Relaxed structures: SnO

Sheets with different numbers of (001) layers were taken from layered SnO, stacked as in the bulk. Each sheet stands free in vacuum, and its atoms and in-plane lattice relaxed.

A sheet of SnO (P4/nmm), 1 layer, relaxed in r2SCAN+rVV10 (VASP):
4
Lattice="3.7599 0 0 0 3.7599 0 0 0 15.3198" pbc="T T F"
Sn 0 1.88 6.478
O 0 0 7.66
O 1.88 1.88 7.66
Sn 1.88 0 8.842

A sheet of SnO (P4/nmm), 2 layers, relaxed in r2SCAN+rVV10 (VASP):
8
Lattice="3.7781 0 0 0 3.7781 0 0 0 20.1652" pbc="T T F"
Sn 0 1.889 6.491
O 0 0 7.663
O 1.889 1.889 7.663
Sn 1.889 0 8.829
Sn 0 1.889 11.336
O 0 0 12.502
O 1.889 1.889 12.502
Sn 1.889 0 13.674

A sheet of SnO (P4/nmm), 3 layers, relaxed in r2SCAN+rVV10 (VASP):
12
Lattice="3.786 0 0 0 3.786 0 0 0 25.0107" pbc="T T F"
Sn 0 1.893 6.54
O 0 0 7.709
O 1.893 1.893 7.709
Sn 1.893 0 8.872
Sn 0 1.893 11.349
O 0 0 12.505
O 1.893 1.893 12.505
Sn 1.893 0 13.662
Sn 0 1.893 16.139
O 0 0 17.302
O 1.893 1.893 17.302
Sn 1.893 0 18.47
